Relaxed structures: Mo3Se2S4

One point defect at a time was put into a sheet of Mo3Se2S4: Se vacancy; S-on-Se antisite. The perfect cell has 36 atoms. Its lattice was held, and the atoms relaxed.

A neutral Se vacancy in a sheet of Mo3Se2S4, 36-atom cell, relaxed in PBE (GPAW):
35
Lattice="-5.5875 -9.6709 0 11.169 -0.0035 0 0 0 16.4426" pbc="T T F"
Se 4.675 -8.064 6.483
Se 1.847 -3.245 6.483
Se 7.435 -3.205 6.483
S 4.652 -4.838 6.634
S -3.636 -9.625 6.678
S 1.774 -9.619 6.678
S -3.641 -6.493 6.712
S 1.778 -6.499 6.712
S -0.937 -4.937 6.678
S -0.931 -1.612 6.676
S 4.651 -1.518 6.712
Mo 3.688 -9.668 8.194
Mo -4.612 -8.075 8.225
Mo 3.718 -6.437 8.191
Mo 0.894 -4.867 8.225
Mo 6.504 -4.847 8.191
Mo -1.851 -3.254 8.194
Mo 3.734 -3.23 8.191
Mo 0.951 -1.587 8.194
Mo 6.506 -1.568 8.225
Mo -1.847 -9.617 8.285
Mo 0.872 -8.073 8.285
Mo -1.825 -6.49 8.285
S 4.647 -8.061 9.707
S 4.652 -4.838 9.738
S 1.863 -3.222 9.707
S 7.446 -3.23 9.707
S 1.861 -9.656 9.79
S -0.933 -8.06 9.835
S -0.949 -4.842 9.79
S 1.875 -0.012 9.79
Se -0.931 -1.612 9.909
Se 1.868 -6.461 9.958
Se -3.718 -6.434 9.958
Se 4.638 -1.614 9.958

A neutral S-on-Se antisite in a sheet of Mo3Se2S4, 36-atom cell, relaxed in PBE (GPAW):
36
Lattice="-5.5875 -9.6709 0 11.169 -0.0035 0 0 0 16.4426" pbc="T T F"
Se 4.653 -8.062 6.485
Se 1.859 -3.226 6.485
Se 7.444 -3.225 6.485
S -3.708 -9.663 6.661
S 1.842 -9.662 6.661
S -0.933 -8.06 6.673
S -3.708 -6.455 6.698
S 1.844 -6.46 6.698
S -0.934 -4.855 6.661
S 4.652 -4.838 6.653
S -0.931 -1.612 6.691
S 4.652 -1.595 6.698
Mo -1.872 -9.654 8.231
Mo 3.698 -9.672 8.209
Mo -4.645 -8.075 8.215
Mo 0.916 -8.076 8.231
Mo -1.844 -6.451 8.231
Mo 3.727 -6.435 8.209
Mo 0.91 -4.838 8.215
Mo 6.498 -4.841 8.209
Mo -1.853 -3.244 8.209
Mo 3.732 -3.237 8.209
Mo 0.943 -1.594 8.209
Mo 6.523 -1.597 8.215
S 4.648 -8.062 9.729
S 1.862 -3.222 9.729
S 7.447 -3.23 9.729
S -0.933 -8.06 9.783
S -0.931 -4.834 9.773
S 4.652 -4.838 9.762
S 1.859 -0.001 9.773
S 7.447 -0.004 9.773
Se 1.862 -6.446 9.942
Se 7.44 -6.45 9.942
Se -0.931 -1.612 9.931
Se 4.654 -1.617 9.942
